Relaxed structures: ZrCoSi2

In ZrCoSi2, every Co atom was replaced by Ru, Pd or Pt. Each began in the structure of ZrCoSi2, and the atoms and the lattice relaxed within its symmetry.

ZrCoSi2 (R-3m), relaxed in PBEsol (our DFT code):
{"group": "R-3m", "cell": {"a": 3.786, "c": 13.744}, "sites": [["Co", "3b", 0, 0, 0.5], ["Si", "6c", 0, 0, 0.2139], ["Zr", "3a", 0, 0, 0]]}

ZrCoSi2 (R-3m), relaxed in SG4 (VASP):
{"group": "R-3m", "cell": {"a": 3.788, "c": 13.727}, "sites": [["Co", "3b", 0, 0, 0.5], ["Si", "6c", 0, 0, 0.2137], ["Zr", "3a", 0, 0, 0]]}

ZrCoSi2 (R-3m), relaxed in MS2 (VASP):
{"group": "R-3m", "cell": {"a": 3.789, "c": 13.83}, "sites": [["Co", "3b", 0, 0, 0.5], ["Si", "6c", 0, 0, 0.2139], ["Zr", "3a", 0, 0, 0]]}

ZrCoSi2 (R-3m), relaxed in HSEsol (our DFT code):
{"group": "R-3m", "cell": {"a": 3.749, "c": 13.791}, "sites": [["Co", "3b", 0, 0, 0.5], ["Si", "6c", 0, 0, 0.2132], ["Zr", "3a", 0, 0, 0]]}

ZrCoSi2 (R-3m), relaxed in HSE06 (our DFT code):
{"group": "R-3m", "cell": {"a": 3.77, "c": 13.897}, "sites": [["Co", "3b", 0, 0, 0.5], ["Si", "6c", 0, 0, 0.2132], ["Zr", "3a", 0, 0, 0]]}

ZrCoSi2 (R-3m), relaxed in LDA (SIESTA):
{"group": "R-3m", "cell": {"a": 3.762, "c": 13.673}, "sites": [["Co", "3b", 0, 0, 0.5], ["Si", "6c", 0, 0, 0.2147], ["Zr", "3a", 0, 0, 0]]}

ZrRuSi2 (R-3m), relaxed in PBEsol (our DFT code):
{"group": "R-3m", "cell": {"a": 3.991, "c": 13.442}, "sites": [["Ru", "3b", 0, 0, 0.5], ["Si", "6c", 0, 0, 0.2177], ["Zr", "3a", 0, 0, 0]]}

ZrRuSi2 (R-3m), relaxed in SG4 (VASP):
{"group": "R-3m", "cell": {"a": 3.992, "c": 13.418}, "sites": [["Ru", "3b", 0, 0, 0.5], ["Si", "6c", 0, 0, 0.2175], ["Zr", "3a", 0, 0, 0]]}

ZrRuSi2 (R-3m), relaxed in MS2 (VASP):
{"group": "R-3m", "cell": {"a": 4.003, "c": 13.503}, "sites": [["Ru", "3b", 0, 0, 0.5], ["Si", "6c", 0, 0, 0.2176], ["Zr", "3a", 0, 0, 0]]}

ZrRuSi2 (R-3m), relaxed in HSE06 (our DFT code):
{"group": "R-3m", "cell": {"a": 3.979, "c": 13.59}, "sites": [["Ru", "3b", 0, 0, 0.5], ["Si", "6c", 0, 0, 0.2166], ["Zr", "3a", 0, 0, 0]]}

ZrPdSi2 (R-3m), relaxed in PBEsol (our DFT code):
{"group": "R-3m", "cell": {"a": 3.993, "c": 13.823}, "sites": [["Pd", "3b", 0, 0, 0.5], ["Si", "6c", 0, 0, 0.2242], ["Zr", "3a", 0, 0, 0]]}

ZrPdSi2 (R-3m), relaxed in SG4 (VASP):
{"group": "R-3m", "cell": {"a": 3.997, "c": 13.764}, "sites": [["Pd", "3b", 0, 0, 0.5], ["Si", "6c", 0, 0, 0.2237], ["Zr", "3a", 0, 0, 0]]}

ZrPdSi2 (R-3m), relaxed in MS2 (VASP):
{"group": "R-3m", "cell": {"a": 4.004, "c": 13.903}, "sites": [["Pd", "3b", 0, 0, 0.5], ["Si", "6c", 0, 0, 0.2235], ["Zr", "3a", 0, 0, 0]]}

ZrPdSi2 (R-3m), relaxed in HSE06 (our DFT code):
{"group": "R-3m", "cell": {"a": 3.983, "c": 14.064}, "sites": [["Pd", "3b", 0, 0, 0.5], ["Si", "6c", 0, 0, 0.2246], ["Zr", "3a", 0, 0, 0]]}

ZrPtSi2 (R-3m), relaxed in PBEsol (our DFT code):
{"group": "R-3m", "cell": {"a": 3.98, "c": 14.065}, "sites": [["Pt", "3b", 0, 0, 0.5], ["Si", "6c", 0, 0, 0.2265], ["Zr", "3a", 0, 0, 0]]}

ZrPtSi2 (R-3m), relaxed in SG4 (VASP):
{"group": "R-3m", "cell": {"a": 3.987, "c": 13.968}, "sites": [["Pt", "3b", 0, 0, 0.5], ["Si", "6c", 0, 0, 0.2257], ["Zr", "3a", 0, 0, 0]]}

ZrPtSi2 (R-3m), relaxed in MS2 (VASP):
{"group": "R-3m", "cell": {"a": 3.987, "c": 14.115}, "sites": [["Pt", "3b", 0, 0, 0.5], ["Si", "6c", 0, 0, 0.2253], ["Zr", "3a", 0, 0, 0]]}

ZrPtSi2 (R-3m), relaxed in HSEsol (our DFT code):
{"group": "R-3m", "cell": {"a": 3.947, "c": 14.186}, "sites": [["Pt", "3b", 0, 0, 0.5], ["Si", "6c", 0, 0, 0.2267], ["Zr", "3a", 0, 0, 0]]}

ZrPtSi2 (R-3m), relaxed in HSE06 (our DFT code):
{"group": "R-3m", "cell": {"a": 3.963, "c": 14.347}, "sites": [["Pt", "3b", 0, 0, 0.5], ["Si", "6c", 0, 0, 0.2269], ["Zr", "3a", 0, 0, 0]]}

ZrPtSi2 (R-3m), relaxed in LDA (SIESTA):
{"group": "R-3m", "cell": {"a": 3.956, "c": 14.04}, "sites": [["Pt", "3b", 0, 0, 0.5], ["Si", "6c", 0, 0, 0.2284], ["Zr", "3a", 0, 0, 0]]}

ZrRuSi2 (R-3m), held on the lattice of ZrCoSi2, relaxed in r2SCAN (our DFT code):
{"group": "R-3m", "cell": {"a": 3.795, "c": 13.863}, "sites": [["Ru", "3b", 0, 0, 0.5], ["Si", "6c", 0, 0, 0.2196], ["Zr", "3a", 0, 0, 0]]}

ZrRuSi2 (R-3m), held on the lattice of ZrCoSi2, relaxed in PBEsol (our DFT code):
{"group": "R-3m", "cell": {"a": 3.786, "c": 13.745}, "sites": [["Ru", "3b", 0, 0, 0.5], ["Si", "6c", 0, 0, 0.2212], ["Zr", "3a", 0, 0, 0]]}

ZrRuSi2 (R-3m), held on the lattice of ZrCoSi2, relaxed in SG4 (VASP):
{"group": "R-3m", "cell": {"a": 3.788, "c": 13.727}, "sites": [["Ru", "3b", 0, 0, 0.5], ["Si", "6c", 0, 0, 0.2209], ["Zr", "3a", 0, 0, 0]]}

ZrRuSi2 (R-3m), held on the lattice of ZrCoSi2, relaxed in MS2 (VASP):
{"group": "R-3m", "cell": {"a": 3.789, "c": 13.831}, "sites": [["Ru", "3b", 0, 0, 0.5], ["Si", "6c", 0, 0, 0.2212], ["Zr", "3a", 0, 0, 0]]}

ZrRuSi2 (R-3m), held on the lattice of ZrCoSi2, relaxed in HSE06 (our DFT code):
{"group": "R-3m", "cell": {"a": 3.771, "c": 13.891}, "sites": [["Ru", "3b", 0, 0, 0.5], ["Si", "6c", 0, 0, 0.2202], ["Zr", "3a", 0, 0, 0]]}
